Relaxed structures: HfSeTe

The amount of Nb in a sheet of HfSeTe was varied, by putting it in place of one Hf atom in cells of 36, 21 and 12 atoms. In each cell the atoms and the in-plane lattice relaxed.

Nb substituting for Hf in a sheet of HfSeTe, 8.33% Nb, relaxed in PBEsol (GPAW):
36
Lattice="0 13.0328 0 -11.2868 -6.5164 0 0 0 16.3787" pbc="T T F"
Te -9.428 -3.271 6.491
Te -5.652 -3.259 6.508
Te -7.529 -0.007 6.508
Te -3.753 0.005 6.5
Te 0 0.026 6.491
Te -1.859 3.245 6.491
Te -9.409 3.266 6.508
Te -5.635 3.257 6.508
Te -7.534 6.522 6.5
Te -3.757 6.509 6.508
Te 0 6.506 6.5
Te -1.878 9.782 6.508
Nb 0 2.172 8.29
Hf -7.558 -4.348 8.382
Hf -9.426 -1.113 8.382
Hf -5.643 -1.086 8.385
Hf -1.868 -1.055 8.382
Hf -7.525 2.172 8.381
Hf -3.729 2.168 8.382
Hf -5.644 5.431 8.385
Hf -1.861 5.403 8.382
Hf -9.419 5.461 8.382
Hf -3.762 8.689 8.381
Hf 0 8.688 8.385
Se -9.465 -5.396 9.854
Se -7.528 -2.174 9.882
Se -3.75 -2.164 9.877
Se -9.407 1.071 9.877
Se -5.63 1.092 9.877
Se -1.822 1.12 9.854
Se -3.759 4.342 9.882
Se 0 4.276 9.854
Se -7.537 4.353 9.877
Se -5.657 7.609 9.877
Se -1.88 7.588 9.877
Se 0 10.864 9.882

Nb substituting for Hf in a sheet of HfSeTe, 14.3% Nb, relaxed in PBEsol (GPAW):
21
Lattice="9.3486 -3.2385 0 -1.8697 9.7154 0 0 0 16.3787" pbc="T T F"
Te 0.006 0.023 6.491
Te 3.737 0.007 6.491
Te 7.496 -0.017 6.491
Te 1.846 3.232 6.491
Te 5.609 3.238 6.502
Te -0.005 6.471 6.491
Te 3.747 6.476 6.491
Nb 0 2.159 8.301
Hf 5.63 -1.089 8.387
Hf 7.483 2.136 8.387
Hf 3.718 2.167 8.387
Hf 1.851 5.384 8.387
Hf 5.627 5.412 8.387
Hf -0.002 8.659 8.387
Se 7.531 -2.129 9.865
Se 1.818 1.11 9.865
Se 5.598 1.076 9.896
Se -0.001 4.258 9.865
Se 3.741 4.329 9.896
Se 7.488 4.311 9.896
Se 1.87 7.556 9.891

Nb substituting for Hf in a sheet of HfSeTe, 25% Nb, relaxed in PBEsol (GPAW):
12
Lattice="7.4093 0 0 -3.7046 6.4166 0 0 0 16.3787" pbc="T T F"
Te 0 0.01 6.487
Te 3.705 0 6.473
Te -1.843 3.203 6.487
Te 1.843 3.203 6.487
Nb 0 2.139 8.302
Hf 3.705 2.133 8.395
Hf -1.847 5.35 8.395
Hf 1.847 5.35 8.395
Se 1.809 1.094 9.886
Se 5.6 1.094 9.886
Se 0 4.228 9.886
Se 3.705 4.278 9.919
